Relaxed structures from a DFT study of Cu on Mg's site in MgO (Fm-3m)

They can include metastable forms and reference structures, such as a clean host or a free molecule. Learned potentials proposed many of the starting structures, and made any amorphous part.

A periodic cell (CuMg79O80, charge +2, atomic moments summing to 1 μB), relaxed in r2SCAN:
160
Lattice="-4.204 8.408 8.408 -8.408 8.408 -4.204 -4.204 -8.408 8.408" pbc="T T T"
O -8.407 8.408 -2.159
O -4.204 4.204 -2.102
Mg -8.408 6.298 -2.094
O -6.313 6.312 -2.108
Cu 0.001 0 0
O -4.197 2.093 0.002
Mg -2.11 2.11 0
Mg -8.408 4.204 0.001
O -6.307 4.204 -0.002
Mg -4.205 4.204 0
O -8.407 6.316 -0.006
Mg -6.304 6.304 0
O -10.499 8.408 -0.005
Mg -8.408 8.408 0.034
Mg -6.305 0 2.102
O -4.195 0 2.093
Mg -2.109 0 2.112
O -10.515 2.096 2.108
Mg -8.407 2.104 2.1
O -6.306 2.102 2.102
Mg -4.203 2.104 2.104
O -2.095 2.096 2.096
Mg -10.509 4.205 2.102
O -8.409 4.205 2.103
Mg -6.305 4.205 2.102
O -4.202 4.205 2.101
O -10.509 6.306 2.102
Mg -8.407 6.305 2.107
O -6.306 6.308 2.102
Mg -10.508 8.408 2.107
O -8.405 8.408 2.112
Mg -6.306 8.408 2.102
O -10.509 10.509 2.102
Mg -8.407 10.511 2.107
Mg -10.509 12.611 2.102
O -2.102 -4.204 4.204
Mg -6.303 -2.104 4.204
O -4.2 -2.103 4.205
Mg -2.101 -2.103 4.204
O -10.563 0 4.203
Mg -8.376 0 4.203
O -6.298 0 4.201
Mg -4.202 0 4.203
Mg -10.501 2.11 4.204
O -8.414 2.093 4.202
Mg -6.303 2.104 4.204
O -4.2 2.102 4.205
Mg -2.101 2.103 4.204
O -10.519 4.197 4.205
Mg -8.406 4.204 4.204
O -6.304 4.204 4.206
Mg -4.203 4.204 4.204
O -2.102 4.204 4.204
Mg -10.508 6.308 4.205
O -8.407 6.306 4.209
Mg -6.306 6.304 4.205
O -4.204 6.316 4.21
O -10.508 8.408 4.21
Mg -8.407 8.408 4.208
O -6.295 8.408 4.213
Mg -10.508 10.508 4.205
O -8.407 10.51 4.209
O -10.519 12.619 4.205
Mg -6.306 -4.204 6.305
O -4.203 -4.211 6.316
Mg -8.408 -2.104 6.304
O -6.306 -2.102 6.306
Mg -4.203 -2.1 6.305
Mg -10.501 0 6.312
O -8.414 0 6.294
Mg -6.302 0 6.303
O -4.199 0 6.304
Mg -12.612 2.11 6.314
O -10.517 2.096 6.3
Mg -8.408 2.103 6.304
O -6.306 2.102 6.306
Mg -4.203 2.1 6.304
O -12.612 4.197 6.296
Mg -10.509 4.204 6.307
O -8.408 4.204 6.306
Mg -6.306 4.203 6.305
O -4.203 4.211 6.316
Mg -12.612 6.308 6.308
O -10.509 6.306 6.306
Mg -8.407 6.304 6.308
O -6.299 6.312 6.312
Mg -4.203 6.298 6.298
O -12.616 8.408 6.308
Mg -10.513 8.408 6.309
O -8.401 8.408 6.318
Mg -6.314 8.408 6.301
Mg -12.612 10.508 6.308
O -10.509 10.51 6.306
Mg -8.407 10.511 6.308
O -12.612 12.619 6.296
Mg -10.509 12.612 6.307
O -4.203 -6.362 8.408
O -6.296 -4.211 8.407
Mg -4.204 -4.17 8.408
O -8.408 -2.102 8.403
Mg -6.307 -2.1 8.407
O -4.203 -2.096 8.408
O -10.52 0 8.399
Mg -8.408 0 8.404
O -6.307 0 8.402
Mg -4.204 0 8.408
O -12.611 2.091 8.402
Mg -10.509 2.103 8.408
O -8.408 2.102 8.403
Mg -6.307 2.1 8.407
O -4.203 2.095 8.408
Mg -12.612 4.204 8.409
O -10.511 4.203 8.407
Mg -8.409 4.204 8.408
O -6.296 4.211 8.407
Mg -4.204 4.17 8.408
O -12.615 6.305 8.407
Mg -10.512 6.304 8.409
O -8.401 6.315 8.41
Mg -6.314 6.298 8.408
O -4.204 6.362 8.408
Mg -12.613 8.408 8.409
O -10.518 8.408 8.411
Mg -8.44 8.408 8.409
O -6.252 8.408 8.409
O -12.615 10.51 8.407
Mg -10.512 10.511 8.408
Mg -6.306 -4.203 10.511
Mg -8.408 -2.104 10.506
O -6.306 -2.101 10.51
O -8.41 0 10.5
Mg -6.306 0 10.505
O -10.51 2.1 10.51
Mg -8.408 2.103 10.505
O -6.306 2.101 10.51
O -12.613 4.202 10.511
Mg -10.509 4.203 10.51
O -8.406 4.202 10.509
Mg -6.306 4.203 10.51
O -14.72 6.311 10.517
Mg -12.612 6.304 10.508
O -10.51 6.306 10.51
Mg -8.408 6.304 10.512
O -6.3 6.311 10.504
Mg -14.706 8.408 10.5
O -12.62 8.408 10.519
Mg -6.306 -2.103 12.613
Mg -8.407 0 12.578
O -6.316 0 12.617
Mg -10.51 2.103 12.612
O -8.408 2.091 12.619
Mg -6.306 2.103 12.612
Mg -12.61 4.204 12.612
O -10.508 4.203 12.614
Mg -8.407 4.204 12.612
Mg -14.705 6.298 12.612
O -12.618 6.315 12.61
O -10.503 2.096 14.72
Mg -8.407 2.11 14.706
O -8.408 0 14.771

A periodic cell (CuMg38O39, charge +2, net moment 1 μB), relaxed in HSE06:
78
Lattice="-6.306 4.204 6.306 -6.306 -6.306 4.204 6.306 4.204 6.306" pbc="T T T"
O -0.001 -0.002 1.897
O -2.102 -2.097 2.085
Mg -2.141 -0.004 2.095
Mg -4.168 -4.206 4.194
O -4.225 -2.119 4.199
Mg -2.11 -2.103 4.186
Mg -4.202 0.006 4.197
O -2.086 -0.007 4.181
O -4.212 2.107 4.206
Mg -2.103 2.095 4.191
O -0.003 2.069 4.181
Mg 2.096 2.096 4.19
Mg -0.003 0 4.27
Mg -6.308 -4.196 6.311
O -4.21 -4.217 6.286
O -6.309 -2.136 6.271
Mg -4.203 -2.116 6.295
O -2.086 -2.102 6.311
Mg -6.309 -0.077 6.302
O -4.226 0.01 6.293
Mg -2.11 -0.005 6.306
O -0.004 -0.029 6.328
Mg -4.167 2.096 6.298
O -2.095 2.101 6.298
Mg 0 2.097 6.305
O 2.095 2.1 6.298
O -6.306 2.289 6.298
O -8.402 -2.108 8.402
Mg -6.307 -2.113 8.395
O -4.212 -2.107 8.402
Mg -2.142 -2.107 8.397
Mg -8.408 -0.001 8.396
O -6.309 0.012 8.369
Mg -4.21 0 8.397
O -2.101 -0.013 8.407
Mg -0.002 0.011 8.389
Mg -6.309 2.084 8.409
O -4.211 2.108 8.391
Mg -2.103 2.095 8.402
O -0.004 2.084 8.43
Mg 2.095 2.094 8.401
Mg -4.167 4.201 8.401
O -2.096 4.202 8.396
Mg -0.001 4.208 8.402
O 2.095 4.202 8.396
O -10.544 -2.106 10.501
Mg -8.359 -2.105 10.501
O -6.31 -2.106 10.501
Mg -4.262 -2.106 10.501
O -2.075 -2.105 10.501
O -0.002 -0.195 10.5
O -8.402 -0.005 10.5
Mg -6.307 -0.002 10.494
O -4.212 -0.006 10.5
Mg -2.141 -0.001 10.5
O -6.309 2.124 10.471
Mg -4.202 2.101 10.492
O -2.086 2.085 10.506
Mg -0.002 2.17 10.496
O -4.225 4.198 10.487
Mg -2.109 4.21 10.502
O -0.003 4.23 10.527
O -2.101 6.311 10.512
Mg -0.003 6.291 10.487
Mg -6.309 2.095 12.529
Mg -8.408 0 12.608
O -6.309 0.026 12.618
Mg -4.21 -0.001 12.608
O -2.1 -0.013 12.593
O -4.226 2.101 12.617
Mg -2.11 2.089 12.602
Mg -4.202 4.198 12.613
O -2.087 4.214 12.598
Mg -2.14 6.301 12.604
Mg -4.167 2.097 14.703
O -4.21 4.19 14.714
O -6.307 2.097 14.901
Cu -6.31 2.098 16.807

A periodic cell (CuMg38O39, charge +1, net moment 2 μB), relaxed in HSE06:
78
Lattice="-6.306 4.204 6.306 -6.306 -6.306 4.204 6.306 4.204 6.306" pbc="T T T"
O 0.001 -0.002 2.025
O -2.098 -2.1 2.094
Mg -2.109 -0.001 2.105
Mg -4.196 -4.199 4.199
O -4.211 -2.109 4.201
Mg -2.103 -2.104 4.197
Mg -4.201 0.001 4.199
O -2.093 -0.003 4.195
Mg 0.001 -0.001 4.229
O -4.206 2.104 4.204
Mg -2.102 2.1 4.199
O 0.001 2.088 4.196
Mg 2.104 2.1 4.199
Mg -6.304 -4.202 6.309
O -4.206 -4.209 6.297
O -6.305 -2.117 6.294
Mg -4.201 -2.107 6.302
O -2.093 -2.103 6.306
Mg -6.305 -0.032 6.303
O -4.212 0.003 6.3
Mg -2.104 -0.001 6.304
O 0.001 -0.01 6.315
Mg -4.196 2.093 6.302
O -2.107 2.108 6.302
Mg 0.001 2.099 6.305
O 2.108 2.108 6.302
O -6.305 2.172 6.301
O -8.413 -2.105 8.412
Mg -6.306 -2.107 8.402
O -4.198 -2.105 8.412
Mg -2.109 -2.105 8.396
Mg -8.407 -0.001 8.403
O -6.304 0.002 8.391
Mg -4.201 -0.001 8.403
O -2.097 -0.006 8.407
Mg 0.002 0.006 8.399
Mg -6.305 2.093 8.408
O -4.207 2.104 8.4
Mg -2.102 2.099 8.404
O 0.001 2.096 8.416
Mg 2.103 2.1 8.404
Mg -4.195 4.203 8.411
O -2.106 4.203 8.395
Mg 0.001 4.206 8.405
O 2.108 4.203 8.396
O -10.58 -2.104 10.505
Mg -8.377 -2.104 10.506
O -6.304 -2.104 10.506
Mg -4.232 -2.104 10.506
O -2.029 -2.104 10.506
O 0 -0.074 10.506
O -8.413 -0.01 10.505
Mg -6.306 -0.001 10.502
O -4.199 -0.01 10.505
Mg -2.11 0.005 10.505
O -6.304 2.108 10.492
Mg -4.199 2.1 10.503
O -2.091 2.095 10.507
Mg 0.002 2.13 10.504
O -4.212 4.201 10.501
Mg -2.104 4.205 10.505
O 0 4.216 10.514
O -2.098 6.308 10.51
Mg 0.001 6.3 10.498
Mg -8.407 -0.002 12.608
O -6.304 0.01 12.612
Mg -4.202 -0.002 12.608
O -2.097 -0.005 12.603
Mg -6.305 2.099 12.578
O -4.212 2.101 12.612
Mg -2.104 2.097 12.608
Mg -4.2 4.203 12.61
O -2.092 4.207 12.606
Mg -2.109 6.297 12.608
Mg -4.196 2.1 14.702
O -4.205 4.198 14.713
O -6.306 2.1 14.781
Cu -6.304 2.1 16.811

A periodic cell (CuMg38O39, net moment 1 μB), relaxed in HSE06:
78
Lattice="-6.306 4.204 6.306 -6.306 -6.306 4.204 6.306 4.204 6.306" pbc="T T T"
O -0.003 -0.003 2.049
O -2.105 -2.101 2.087
Mg -2.122 -0.005 2.075
Mg -4.192 -4.224 4.196
O -4.208 -2.11 4.196
Mg -2.106 -2.102 4.191
Mg -4.205 0 4.199
O -2.1 -0.004 4.19
Mg -0.002 -0.005 4.197
O -4.203 2.104 4.199
Mg -2.099 2.095 4.192
O -0.001 2.087 4.188
Mg 2.095 2.095 4.192
Mg -6.309 -4.211 6.289
O -4.204 -4.214 6.293
O -6.308 -2.108 6.286
Mg -4.205 -2.109 6.293
O -2.1 -2.105 6.302
Mg -6.307 -0.005 6.296
O -4.207 0 6.296
Mg -2.104 -0.008 6.302
O -0.001 -0.016 6.302
O -6.31 2.13 6.297
Mg -4.192 2.115 6.296
O -2.088 2.086 6.298
Mg -0.004 2.086 6.301
O 2.08 2.087 6.298
O -8.393 -2.107 8.387
Mg -6.309 -2.109 8.387
O -4.225 -2.107 8.388
Mg -2.122 -2.105 8.417
Mg -8.406 -0.001 8.396
O -6.309 0.003 8.389
Mg -4.211 -0.002 8.396
O -2.107 -0.009 8.406
Mg -0.003 -0.009 8.406
Mg -6.307 2.104 8.393
O -4.203 2.103 8.392
Mg -2.099 2.096 8.403
O -0.001 2.092 8.409
Mg 2.096 2.096 8.402
Mg -4.191 4.2 8.381
O -2.088 4.201 8.411
Mg -0.004 4.204 8.411
O 2.081 4.202 8.411
O -10.403 -2.106 10.501
Mg -8.377 -2.106 10.501
O -6.307 -2.106 10.501
Mg -4.238 -2.106 10.501
O -2.213 -2.106 10.501
O -8.393 0.009 10.5
Mg -6.309 0.008 10.498
O -4.225 0.008 10.499
Mg -2.12 -0.02 10.502
O -0.003 -0.034 10.5
O -6.309 2.111 10.496
Mg -4.205 2.102 10.497
O -2.102 2.095 10.502
Mg -0.002 2.1 10.502
O -4.21 4.2 10.496
Mg -2.106 4.205 10.505
O -0.002 4.203 10.512
O -2.106 6.309 10.506
Mg -0.001 6.305 10.509
Mg -8.405 0 12.606
O -6.308 0.007 12.611
Mg -4.211 0 12.605
O -2.107 -0.011 12.598
Mg -6.308 2.099 12.602
O -4.21 2.099 12.609
Mg -2.105 2.093 12.599
Mg -4.205 4.197 12.608
O -2.102 4.203 12.602
Mg -2.121 6.318 12.603
Mg -4.19 2.099 14.724
O -4.205 4.195 14.712
O -6.309 2.097 14.75
Cu -6.308 2.099 16.808

A periodic cell (CuMg38O39, charge -1), relaxed in HSE06:
78
Lattice="-6.306 4.204 6.306 -6.306 -6.306 4.204 6.306 4.204 6.306" pbc="T T T"
O -2.1 -2.104 2.094
Mg -2.078 -0.002 2.072
O 0.002 -0.002 2.215
Cu -6.307 -6.295 4.213
Mg -4.225 -4.233 4.199
O -4.197 -2.098 4.196
Mg -2.106 -2.1 4.193
Mg -4.2 0.003 4.203
O -2.109 0.002 4.207
Mg 0.001 0.002 4.223
O -4.203 2.102 4.2
Mg -2.101 2.1 4.202
O 0.002 2.11 4.208
Mg 2.103 2.1 4.202
Mg -6.306 -4.233 6.275
O -4.204 -4.208 6.301
O -6.305 -2.102 6.304
Mg -4.199 -2.109 6.298
O -2.108 -2.107 6.292
Mg -6.306 -0.026 6.307
O -4.196 -0.01 6.304
Mg -2.105 -0.005 6.306
O 0.001 0.002 6.298
O -6.305 1.984 6.302
Mg -4.228 2.127 6.302
O -2.091 2.09 6.304
Mg 0.002 2.092 6.308
O 2.095 2.09 6.305
O -4.085 4.201 6.301
Mg -2.078 4.202 6.302
Mg 2.08 4.202 6.302
O -8.397 -2.108 8.394
Mg -6.305 -2.11 8.395
O -4.211 -2.106 8.394
Mg -2.075 -2.105 8.428
Mg -8.407 -0.005 8.403
O -6.306 -0.011 8.414
Mg -4.205 -0.004 8.403
O -2.102 -0.003 8.406
Mg 0 -0.03 8.43
Mg -6.305 2.127 8.376
O -4.203 2.101 8.401
Mg -2.1 2.102 8.403
O 0.001 2.109 8.394
Mg 2.103 2.103 8.404
Mg -4.226 4.203 8.377
O -2.091 4.205 8.413
Mg 0.002 4.208 8.413
O 2.095 4.205 8.413
O -6.305 -2.104 10.506
O -2.219 -2.104 10.504
O -8.397 0.008 10.503
Mg -6.303 0.007 10.499
O -4.21 0.007 10.502
Mg -2.076 -0.028 10.505
O 0.002 0.114 10.504
O -6.306 2.097 10.508
Mg -4.201 2.103 10.5
O -2.11 2.108 10.502
Mg 0 2.123 10.5
O -4.195 4.205 10.513
Mg -2.104 4.208 10.509
O 0.001 4.198 10.503
O -2.1 6.307 10.506
Mg 0.001 6.333 10.534
Mg -8.407 -0.001 12.606
O -6.306 -0.013 12.598
Mg -4.204 -0.001 12.606
O -2.101 -0.005 12.607
Mg -6.304 2.095 12.583
O -4.194 2.097 12.599
Mg -2.104 2.095 12.605
Mg -4.2 4.198 12.613
O -2.109 4.194 12.611
Mg -2.075 6.331 12.608
O -6.304 2.099 14.591
Mg -4.228 2.099 14.736
O -4.204 4.202 14.712

A periodic cell (CuMg38O39, charge +3), relaxed in DD-RSH-CAM:
78
Lattice="-6.306 4.204 6.306 -6.306 -6.306 4.204 6.306 4.204 6.306" pbc="T T T"
O 0.006 0.007 1.879
O -2.085 -2.082 2.094
Mg -2.13 0.008 2.14
Cu -6.3 -6.297 4.209
Mg -4.164 -4.167 4.209
O -4.224 -2.103 4.212
Mg -2.106 -2.092 4.195
Mg -4.188 0.023 4.215
O -2.07 0.005 4.202
O -4.211 2.124 4.224
Mg -2.1 2.107 4.211
O 0.004 2.076 4.204
Mg 2.108 2.107 4.211
Mg 0.007 0.017 4.33
Mg -6.299 -4.178 6.342
O -4.208 -4.213 6.298
O -6.301 -2.134 6.284
Mg -4.189 -2.112 6.308
O -2.071 -2.095 6.32
Mg -6.301 -0.114 6.324
O -4.225 0.013 6.31
Mg -2.107 0.002 6.327
Mg -4.163 2.077 6.313
O -2.104 2.13 6.317
Mg 0.007 2.102 6.327
O 2.118 2.129 6.317
O -6.299 2.338 6.313
O 0.005 -0.022 6.351
O -8.41 -2.101 8.436
Mg -6.299 -2.111 8.407
O -4.188 -2.1 8.436
Mg -2.129 -2.097 8.383
Mg -8.405 0.005 8.413
O -6.3 0.012 8.381
Mg -4.196 0.006 8.413
O -2.085 -0.007 8.428
Mg 0.006 0.035 8.393
Mg -6.3 2.079 8.434
O -4.209 2.122 8.4
Mg -2.099 2.109 8.415
O 0.006 2.102 8.447
Mg 2.11 2.109 8.415
Mg -4.164 4.212 8.446
O -2.105 4.215 8.393
Mg 0.006 4.225 8.421
O 2.117 4.215 8.393
O -10.73 -2.096 10.516
Mg -8.286 -2.096 10.517
O -6.3 -2.096 10.516
Mg -4.313 -2.096 10.516
O -1.869 -2.096 10.517
O 0.006 -0.22 10.515
O -8.411 -0.015 10.511
Mg -6.3 0.012 10.502
O -4.189 -0.016 10.511
Mg -2.13 0.037 10.515
O -6.3 2.136 10.477
Mg -4.188 2.112 10.501
O -2.07 2.1 10.518
Mg 0.006 2.23 10.504
O -4.223 4.21 10.509
Mg -2.105 4.226 10.521
O 0.007 4.25 10.544
O -2.087 6.327 10.53
Mg 0.004 6.292 10.486
Mg -6.301 2.097 12.496
Mg -8.403 0.007 12.617
O -6.299 0.038 12.624
Mg -4.194 0.007 12.617
O -2.083 -0.008 12.604
O -4.225 2.108 12.626
Mg -2.107 2.092 12.614
Mg -4.189 4.205 12.634
O -2.071 4.218 12.616
Mg -2.129 6.281 12.619
Mg -4.163 2.107 14.688
O -4.209 4.197 14.735
O -6.299 2.107 14.948

A periodic cell (CuMg38O39, charge +2, net moment 1 μB), relaxed in DD-RSH-CAM:
78
Lattice="-6.306 4.204 6.306 -6.306 -6.306 4.204 6.306 4.204 6.306" pbc="T T T"
Cu -0.003 0.019 0.124
O -0.001 0.002 2.019
O -2.099 -2.097 2.082
Mg -2.13 0.001 2.115
Mg -4.192 -4.199 4.197
O -4.216 -2.114 4.196
Mg -2.119 -2.108 4.176
Mg -4.196 -0.002 4.2
O -2.091 -0.009 4.195
Mg -0.002 0.006 4.225
O -4.217 2.109 4.198
Mg -2.103 2.091 4.199
O -0.003 2.078 4.201
Mg 2.097 2.091 4.199
Mg -6.309 -4.185 6.324
O -4.212 -4.212 6.297
O -6.309 -2.124 6.286
Mg -4.208 -2.116 6.293
O -2.075 -2.109 6.314
Mg -6.309 -0.067 6.303
O -4.222 -0.001 6.297
Mg -2.107 -0.009 6.309
O -0.003 -0.049 6.334
Mg -4.194 2.092 6.291
O -2.106 2.111 6.3
Mg -0.002 2.108 6.3
O 2.103 2.111 6.3
O -6.307 2.267 6.267
O -8.406 -2.107 8.411
Mg -6.308 -2.114 8.399
O -4.21 -2.107 8.412
Mg -2.185 -2.109 8.389
Mg -8.409 0.003 8.394
O -6.309 0.004 8.372
Mg -4.208 0.003 8.395
O -2.087 -0.018 8.406
Mg -0.002 0.087 8.409
Mg -6.309 2.082 8.41
O -4.213 2.107 8.388
Mg -2.112 2.104 8.397
O -0.003 2.104 8.417
Mg 2.106 2.104 8.396
Mg -4.18 4.205 8.422
O -2.108 4.204 8.389
Mg -0.002 4.2 8.393
O 2.105 4.204 8.389
O -10.645 -2.099 10.499
Mg -8.367 -2.102 10.507
O -6.309 -2.101 10.5
Mg -4.252 -2.102 10.507
O -1.972 -2.098 10.498
O -0.002 -0.123 10.508
O -8.414 -0.013 10.495
Mg -6.308 -0.015 10.476
O -4.202 -0.013 10.495
Mg -2.118 0.005 10.503
O -6.308 2.109 10.457
Mg -4.191 2.096 10.482
O -2.094 2.09 10.503
Mg -0.002 2.145 10.505
O -4.22 4.195 10.501
Mg -2.115 4.202 10.506
O -0.002 4.206 10.516
Mg -0.003 6.222 10.47
O -2.095 6.313 10.504
Mg -6.309 2.077 12.431
Mg -8.414 -0.003 12.603
O -6.309 0.018 12.605
Mg -4.203 -0.003 12.603
O -2.099 -0.008 12.603
O -4.236 2.095 12.62
Mg -2.103 2.088 12.599
Mg -4.205 4.195 12.615
O -2.09 4.203 12.603
Mg -2.115 6.296 12.597
Mg -4.125 2.095 14.695
O -4.224 4.186 14.712
O -6.308 2.076 14.788

A periodic cell (CuMg38O39, charge +1, net moment 2 μB), relaxed in DD-RSH-CAM:
78
Lattice="-6.306 4.204 6.306 -6.306 -6.306 4.204 6.306 4.204 6.306" pbc="T T T"
O 0.001 0.001 2.001
O -2.096 -2.101 2.092
Mg -2.108 -0.003 2.105
Mg -4.194 -4.198 4.201
O -4.217 -2.106 4.202
Mg -2.107 -2.106 4.192
Mg -4.198 0.006 4.198
O -2.088 -0.004 4.198
Mg 0.002 0 4.227
O -4.207 2.106 4.203
Mg -2.105 2.1 4.197
O 0.001 2.086 4.195
Mg 2.106 2.1 4.197
Mg -6.306 -4.199 6.306
O -4.208 -4.211 6.298
O -6.305 -2.113 6.291
Mg -4.198 -2.112 6.303
O -2.088 -2.102 6.303
Mg -6.305 -0.029 6.303
O -4.215 0 6.299
Mg -2.105 0 6.309
O 0.001 -0.013 6.311
Mg -4.195 2.092 6.3
O -2.105 2.111 6.301
Mg 0.002 2.097 6.306
O 2.108 2.111 6.301
O -6.304 2.197 6.304
O -8.411 -2.103 8.414
Mg -6.304 -2.109 8.401
O -4.197 -2.103 8.414
Mg -2.107 -2.103 8.396
Mg -8.412 0.001 8.404
O -6.306 0.002 8.389
Mg -4.201 0.001 8.403
O -2.098 -0.005 8.409
Mg 0 0.003 8.397
Mg -6.304 2.095 8.41
O -4.206 2.104 8.398
Mg -2.104 2.097 8.403
O 0.002 2.096 8.418
Mg 2.107 2.097 8.403
Mg -4.195 4.201 8.411
O -2.105 4.201 8.393
Mg 0.001 4.207 8.406
O 2.108 4.201 8.393
O -10.606 -2.104 10.506
Mg -8.378 -2.104 10.506
O -6.306 -2.104 10.506
Mg -4.235 -2.104 10.505
O -2.007 -2.104 10.506
O 0.002 -0.099 10.503
O -8.41 -0.013 10.506
Mg -6.304 0.001 10.501
O -4.197 -0.013 10.506
Mg -2.107 0.006 10.507
O -6.306 2.111 10.496
Mg -4.2 2.099 10.498
O -2.09 2.098 10.508
Mg 0 2.128 10.504
O -4.215 4.2 10.504
Mg -2.104 4.21 10.504
O 0.002 4.211 10.516
O -2.097 6.31 10.509
Mg 0.001 6.298 10.501
Mg -8.411 -0.002 12.61
O -6.306 0.012 12.612
Mg -4.2 -0.002 12.61
O -2.098 -0.008 12.604
Mg -6.304 2.099 12.58
O -4.215 2.102 12.609
Mg -2.105 2.092 12.609
Mg -4.198 4.204 12.616
O -2.088 4.204 12.605
Mg -2.108 6.296 12.607
Mg -4.195 2.101 14.702
O -4.208 4.199 14.715
O -6.304 2.098 14.807
Cu -6.307 2.1 16.812

A periodic cell (CuMg38O39, net moment 1 μB), relaxed in DD-RSH-CAM:
78
Lattice="-6.306 4.204 6.306 -6.306 -6.306 4.204 6.306 4.204 6.306" pbc="T T T"
O -2.108 -2.101 2.089
Mg -2.12 -0.003 2.077
O -0.002 -0.005 2.058
Mg -4.19 -4.222 4.194
O -4.207 -2.11 4.196
Mg -2.104 -2.102 4.193
Mg -4.206 -0.002 4.199
O -2.102 -0.005 4.189
Mg -0.002 -0.006 4.198
O -4.203 2.102 4.2
Mg -2.099 2.094 4.193
O -0.003 2.088 4.186
Mg 2.093 2.095 4.193
Mg -6.308 -4.215 6.288
O -4.203 -4.211 6.292
O -6.309 -2.112 6.288
Mg -4.206 -2.107 6.294
O -2.102 -2.105 6.303
Mg -6.309 -0.007 6.295
O -4.207 0.001 6.296
Mg -2.105 -0.007 6.299
O -0.003 -0.014 6.305
O -6.308 2.122 6.296
Mg -4.19 2.113 6.298
O -2.087 2.086 6.299
Mg -0.002 2.088 6.299
O 2.083 2.086 6.299
O -8.394 -2.108 8.387
Mg -6.308 -2.108 8.389
O -4.223 -2.107 8.387
Mg -2.12 -2.107 8.415
Mg -8.405 -0.002 8.395
O -6.308 0.004 8.39
Mg -4.212 -0.002 8.396
O -2.108 -0.009 8.403
Mg -0.002 -0.01 8.408
Mg -6.309 2.105 8.39
O -4.204 2.103 8.395
Mg -2.099 2.096 8.403
O -0.003 2.091 8.408
Mg 2.093 2.096 8.403
Mg -4.19 4.201 8.383
O -2.087 4.202 8.411
Mg -0.002 4.202 8.409
O 2.084 4.202 8.411
O -10.415 -2.106 10.501
Mg -8.384 -2.106 10.501
O -6.309 -2.106 10.501
Mg -4.234 -2.106 10.501
O -2.203 -2.106 10.501
O -8.393 0.008 10.499
Mg -6.308 0.007 10.499
O -4.223 0.008 10.5
Mg -2.12 -0.018 10.5
O -0.002 -0.027 10.502
O -6.308 2.109 10.494
Mg -4.207 2.102 10.499
O -2.104 2.093 10.502
Mg -0.002 2.102 10.503
O -4.209 4.199 10.495
Mg -2.105 4.202 10.505
O -0.003 4.207 10.511
O -2.109 6.306 10.506
Mg -0.003 6.309 10.51
Mg -8.405 0 12.605
O -6.309 0.006 12.612
Mg -4.212 0 12.605
O -2.108 -0.007 12.598
Mg -6.309 2.1 12.6
O -4.209 2.099 12.609
Mg -2.105 2.097 12.6
Mg -4.207 4.196 12.605
O -2.105 4.205 12.602
Mg -2.12 6.317 12.604
O -6.308 2.099 14.74
Mg -4.19 2.098 14.721
O -4.203 4.196 14.709
Cu -6.309 2.098 16.807

A periodic cell (CuMg38O39, charge -1), relaxed in DD-RSH-CAM:
78
Lattice="-6.306 4.204 6.306 -6.306 -6.306 4.204 6.306 4.204 6.306" pbc="T T T"
O -2.102 -2.1 2.096
Mg -2.082 0.001 2.078
O 0.001 0 2.218
Cu -6.307 -6.301 4.207
Mg -4.226 -4.226 4.198
O -4.189 -2.091 4.195
Mg -2.1 -2.101 4.196
Mg -4.202 0.005 4.204
O -2.112 0.001 4.212
Mg 0.001 0.003 4.216
O -4.203 2.104 4.202
Mg -2.099 2.1 4.203
O 0.001 2.111 4.211
Mg 2.1 2.099 4.202
Mg -6.304 -4.225 6.279
O -4.201 -4.21 6.299
O -6.306 -2.093 6.307
Mg -4.202 -2.11 6.297
O -2.113 -2.108 6.292
Mg -6.304 -0.018 6.304
O -4.191 -0.013 6.306
Mg -2.102 -0.006 6.308
O 0.002 0.003 6.29
O -6.305 1.98 6.304
Mg -4.225 2.122 6.303
O -2.09 2.088 6.305
Mg 0.001 2.092 6.308
O 2.091 2.089 6.305
Mg -2.078 4.201 6.301
O 4.08 4.201 6.303
O -8.397 -2.106 8.391
Mg -6.306 -2.111 8.396
O -4.215 -2.108 8.391
Mg -2.08 -2.106 8.426
Mg -8.403 -0.003 8.402
O -6.303 -0.014 8.414
Mg -4.203 -0.006 8.403
O -2.099 -0.005 8.407
Mg 0.003 -0.026 8.424
Mg -6.306 2.124 8.383
O -4.203 2.102 8.4
Mg -2.098 2.102 8.404
O 0.001 2.112 8.392
Mg 2.1 2.102 8.403
Mg -4.224 4.203 8.383
O -2.091 4.205 8.415
Mg 0 4.209 8.41
O 2.091 4.205 8.415
O -10.383 -2.103 10.505
O -6.304 -2.105 10.505
Mg -4.225 -2.104 10.505
O -8.399 0.008 10.501
Mg -6.308 0.005 10.499
O -4.217 0.01 10.502
Mg -2.083 -0.024 10.504
O -0.001 0.117 10.503
O -6.302 2.094 10.517
Mg -4.198 2.104 10.5
O -2.109 2.111 10.501
Mg 0.003 2.116 10.501
O -4.192 4.206 10.517
Mg -2.103 4.207 10.509
O 0.001 4.191 10.498
O -2.102 6.307 10.508
Mg 0.001 6.326 10.531
Mg -8.402 -0.002 12.604
O -6.303 -0.013 12.596
Mg -4.205 -0.001 12.605
O -2.1 -0.005 12.605
Mg -6.306 2.095 12.592
O -4.193 2.096 12.596
Mg -2.104 2.095 12.602
Mg -4.199 4.198 12.613
O -2.11 4.19 12.611
Mg -2.08 6.326 12.61
O -6.306 2.098 14.589
Mg -4.226 2.098 14.732
O -4.201 4.199 14.713
